BaPt2Cu4 (I4/mmm)

This crystal was built from BaPt2Au4 (I4/mmm) by replacing Au by Cu.

Structure relaxed by r2SCAN in our DFT code. Relaxed separately: the hybrid HSE06 (our DFT code) and PBEsol (our DFT code).

Computing times, on virtual CPUs of a shared AMD EPYC server
Method | k-points | One run
r2SCAN (our DFT code) | 8×8×8 | 68 s on 1 CPU
PBEsol (our DFT code) | 8×8×8 | 35 s on 1 CPU
SCAN (VASP) | 8×8×8 | not given
mBEEF (VASP) | 8×8×8 | not given
HSE06 (our DFT code) | 7×7×7 | 33 s on 6 CPUs
HSE03 (our DFT code) | 7×7×7 | 37 s on 6 CPUs
One run is the wall time to compute the 7-atom cell from scratch, at fixed geometry with those k-points, plus any analysis of its bands, orbitals and charges, which differs between methods.

The resistivity is only the part that phonons cause in a perfect, ordered crystal, by the Boltzmann equation with harmonic phonons and no thermal expansion. In tests, half of 74 compounds measured 1.1 to 2 times r2SCAN's value, or 1.2 to 2.1 times PBEsol's, in part from their defects. A quarter measured more, carbides often several times as much, and a few about a third less than was computed. Spin-orbit coupling is left out, and can matter with Pt: in tests with Ta, W, Re, Ir and Pt, leaving it out put the resistivity 4 to 36% low. The mean over directions is the inverse of the mean conductivity, and is near a polycrystal's value. HSE06 tends to make a metal's bands too wide and its moments too large, so a GGA is often nearer to measurement.

The crystal is tetragonal (I4/mmm). Its primitive cell in POSCAR format:
BaPt2Cu4
1.0
-3.2329 3.2329 2.7226
3.2329 -3.2329 2.7226
3.2329 3.2329 -2.7226
Ba Pt Cu
1 2 4
Direct
0 0 0
0.75 0.25 0.5
0.25 0.75 0.5
0.3111 0.3111 0.6222
0.6889 0.6889 0.3778
0.3111 0.6889 0
0.6889 0.3111 0

Property | r2SCAN | HSE06 | PBEsol
Formation energy (eV/atom) | −0.192 | −0.243 | −0.162
Volume per atom (Å³) | 16.26 | 16.61 | 15.83
Resistivity from phonons at 300 K (mean over directions), in μΩ cm | n/a | n/a | 22.4
Bulk modulus (GPa) | n/a | 108 | 132

It has no band gap in r2SCAN, and the states at the Fermi level are mainly Cu s and Pt d. It has none in HSE06 or HSE03 either.

At 0 K, r2SCAN finds an imaginary vibration in a supercell of 56 atoms, which may only come from too few k-points, though PBEsol finds no imaginary vibration in a supercell of 56 atoms.